Computed properties of Se5S (C2)

This crystal was built from Te (P3121) by replacing Te by Se, then replacing 16.7% of the Se by S in an ordered pattern.

Structure relaxed by PBE+D3(BJ) in the program VASP. Also run on that structure: rSCAN (GPAW). Relaxed separately: the machine-learned potential MACE-MPA-0+D3(BJ).

Computing times, on virtual CPUs of a shared server
Method | k-points | One run
PBE+D3(BJ) (VASP) | 6×6×6 | not given
rSCAN (GPAW) | 6×6×6 | 3.1 min on 2 CPUs
MACE-MPA-0+D3(BJ) | n/a | under 1 s on 1 CPU
One run is the wall time to compute the 6-atom cell from scratch, at fixed geometry with those k-points, plus any analysis of its bands, orbitals and charges, which differs between methods.

The formation energy's elemental references include the S8 molecule. In PBE+D3(BJ), the conduction edge lies off the points of symmetry and was only roughly located, which at times puts the electron mass 10% or more off. In PBE+D3(BJ), the valence edge lies off the points of symmetry and was only roughly located, which at times puts the hole mass 10% or more off.

data_Se5S
_symmetry_space_group_name_H-M 'C2'
_symmetry_Int_Tables_number 5
_cell_length_a 12.161
_cell_length_b 4.15
_cell_length_c 6.983
_cell_angle_alpha 90
_cell_angle_beta 124.47
_cell_angle_gamma 90
loop_
_atom_site_label
_atom_site_fract_x
_atom_site_fract_y
_atom_site_fract_z
S1 0 0.9584 0
Se1 0 0.4107 0.5
Se2 0.1619 0.2832 0.0395
Se3 0.3322 0.2822 0.4574

Property | PBE+D3(BJ) | MACE-MPA-0+D3(BJ) | rSCAN
Band gap (eV) | 0.68 | n/a | 0.88
Formation energy (eV/atom) | 0.000 | 0.002 | n/a
Volume per atom (Å³) | 24.21 | 28.26 | n/a
Bulk modulus (GPa) | 25 | 19 | n/a
Harmonic-mean electron mass (m_e) | 0.149 | n/a | 0.166
Harmonic-mean hole mass (m_e) | 0.30 | n/a | 0.32
Shear modulus (GPa) | 16 | 7 | n/a

In PBE+D3(BJ) the gap is indirect; the valence edge is mainly Se p; the conduction edge is mainly Se p.

At 0 K, PBE+D3(BJ) finds no imaginary vibration at the zone centre.